Relaxed structures: ZrTi3O8

One point defect at a time was put into ZrTi3O8: O vacancy (site 1 of 4); Ti vacancy (site 1 of 3); Ti interstitial. The perfect cell has 24 atoms. Its lattice was held, and the atoms relaxed.

ZrTi3O8 (P2), relaxed in r2SCAN:
{"group": "P2", "cell": {"a": 4.669, "b": 5.563, "c": 4.978, "beta": 91.21}, "sites": [["O", "2e", 0.2299, 0.8775, 0.8282], ["O", "2e", 0.2347, 0.1113, 0.3481], ["O", "2e", 0.2604, 0.6168, 0.3208], ["O", "2e", 0.2922, 0.3949, 0.8179], ["Ti", "1b", 0, 0.8125, 0.5], ["Ti", "1c", 0.5, 0.6766, 0], ["Ti", "1d", 0.5, 0.3239, 0.5], ["Zr", "1a", 0, 0.186, 0]]}

A neutral O vacancy (site 1 of 4) in ZrTi3O8 (P2), 24-atom cell, relaxed in r2SCAN:
23
Lattice="-4.6154 0 4.9282 4.7216 0 5.0264 -4.6685 5.5627 -0.0491" pbc="T T T"
O -3.23 3.383 0.836
O -1.148 2.169 1.52
O -5.72 4.934 1.711
Ti 0.004 1.046 2.483
Ti -2.322 3.756 2.485
O -3.552 4.919 3.242
O -3.402 2.145 3.32
O 1.305 2.129 3.379
O -1.291 3.352 4.041
O -1.053 0.648 4.098
Ti -2.291 1.817 4.971
Ti 2.38 1.768 4.99
Zr 0.061 4.517 5.001
Zr -4.644 4.555 4.963
O 1.074 0.649 5.834
O -3.528 0.677 5.813
O -3.265 3.362 5.814
O -1.124 2.169 6.52
O -5.713 4.964 6.669
Ti -2.295 3.747 7.434
Ti 0.042 1.068 7.489
O -3.473 4.932 8.213
O -0.961 0.681 9.106

A neutral O vacancy (site 1 of 4) in ZrTi3O8 (P2), 24-atom cell, relaxed in PBEsol:
23
Lattice="-4.604 0 4.9078 4.7146 0 5.0101 -4.6593 5.5397 -0.0511" pbc="T T T"
O -3.198 3.374 0.816
O -1.139 2.164 1.504
O -5.709 4.912 1.705
Ti 0.006 1.04 2.477
Ti -2.319 3.737 2.482
O -3.551 4.898 3.23
O -3.382 2.135 3.297
O 1.317 2.117 3.369
O -1.277 3.336 4.021
O -1.049 0.638 4.083
Zr -4.655 4.547 4.945
Ti 2.37 1.739 4.988
Ti -2.287 1.818 4.957
Zr 0.069 4.493 4.985
O 1.07 0.646 5.808
O -3.523 0.672 5.79
O -3.258 3.362 5.785
O -1.112 2.169 6.478
O -5.698 4.957 6.652
Ti -2.296 3.725 7.387
Ti 0.033 1.071 7.48
O -3.462 4.911 8.176
O -0.954 0.664 9.088

A neutral Ti vacancy (site 1 of 3) in ZrTi3O8 (P2), 24-atom cell, spin-polarized, relaxed in r2SCAN:
23
Lattice="-4.6154 0 4.9282 4.7216 0 5.0264 -4.6685 5.5627 -0.0491" pbc="T T T"
O -3.119 3.503 0.736
O -1.197 2.203 1.581
O -5.638 5.031 1.938
Ti 0.014 1.116 2.453
Ti -2.284 3.732 2.474
O -3.689 4.835 3.149
O -3.301 2.013 3.3
O 1.182 2.049 3.47
O -5.666 2.954 3.871
O -1.276 3.348 3.995
O -1.029 0.695 4.221
O 3.446 0.483 4.313
Ti 2.393 1.953 4.832
Zr -4.791 4.435 4.958
Ti -2.4 1.991 5.078
Zr -0.072 4.453 5.153
O -3.254 3.452 5.699
O -3.565 0.713 5.79
O 0.966 0.726 5.896
O -0.871 2.147 6.281
O -5.714 4.988 6.757
Ti -0.072 1.129 7.72
O -3.673 5.103 8.261

A neutral Ti vacancy (site 1 of 3) in ZrTi3O8 (P2), 24-atom cell, spin-polarized, relaxed in PBEsol:
23
Lattice="-4.604 0 4.9078 4.7146 0 5.0101 -4.6593 5.5397 -0.0511" pbc="T T T"
O -2.966 3.574 0.658
O -1.176 2.225 1.553
O -5.565 4.977 1.899
Ti -0.044 1.088 2.465
Ti -2.264 3.703 2.499
O -3.71 4.772 3.156
O -3.248 2.026 3.274
O 1.199 2.017 3.441
O -5.591 2.797 3.814
O -1.205 3.306 3.958
O -1.057 0.648 4.2
O 3.372 0.419 4.351
Ti 2.305 1.858 4.853
Zr -4.896 4.375 4.944
Ti -2.357 1.987 5.074
Zr -0.009 4.453 5.119
O -3.263 3.47 5.593
O -3.548 0.744 5.792
O 0.896 0.764 5.853
O -0.822 2.222 6.265
O -5.701 5.018 6.78
Ti -0.125 1.161 7.749
O -3.701 5.19 8.239

A neutral Ti interstitial in ZrTi3O8 (P2), 24-atom cell, spin-polarized, relaxed in r2SCAN:
25
Lattice="-4.6154 0 4.9282 4.7216 0 5.0264 -4.6685 5.5627 -0.0491" pbc="T T T"
O -3.314 3.359 0.745
O -1.185 2.148 1.506
Ti 0.08 0.863 2.426
Ti -2.422 3.621 2.37
O -3.433 4.971 3.132
O -3.371 2.12 3.258
O 1.345 2.148 3.346
O -5.863 3.359 4.008
O -1.211 3.411 3.99
O -1.008 0.725 4.099
Zr -4.564 4.682 4.783
Ti 2.441 1.805 4.939
Ti -2.227 1.874 4.89
Zr 0.109 4.682 4.997
O -3.447 0.725 5.681
O 1.199 0.682 5.806
O -3.244 3.411 5.79
O -1.084 2.12 6.522
O -5.621 4.886 6.589
O -1.022 4.971 6.648
Ti 0.133 0.99 7.403
Ti -4.535 3.375 7.354
Ti -2.033 3.621 7.41
O -3.45 4.886 8.119
O -0.933 0.682 9

A neutral Ti interstitial in ZrTi3O8 (P2), 24-atom cell, spin-polarized, relaxed in PBEsol (doubtful):
25
Lattice="-4.604 0 4.9078 4.7146 0 5.0101 -4.6593 5.5397 -0.0511" pbc="T T T"
O -3.3 3.333 0.73
O -1.162 2.135 1.519
O -5.719 4.948 1.621
Ti 0.081 0.852 2.417
Ti -2.427 3.585 2.363
O -3.437 4.948 3.11
O -3.365 2.108 3.255
O 1.325 2.135 3.315
O -1.005 0.729 4.05
O -5.856 3.333 4.001
O -1.198 3.404 3.968
Zr -4.568 4.664 4.765
Ti 2.439 1.782 4.922
Ti -2.221 1.894 4.871
Zr 0.126 4.664 4.976
O -3.436 0.729 5.692
O 1.2 0.671 5.775
O -3.244 3.404 5.774
O -1.076 2.108 6.487
O -5.627 4.892 6.565
Ti -4.523 3.402 7.325
Ti 0.137 0.958 7.376
Ti -2.014 3.585 7.379
O -3.418 4.892 8.084
O -0.927 0.671 8.977
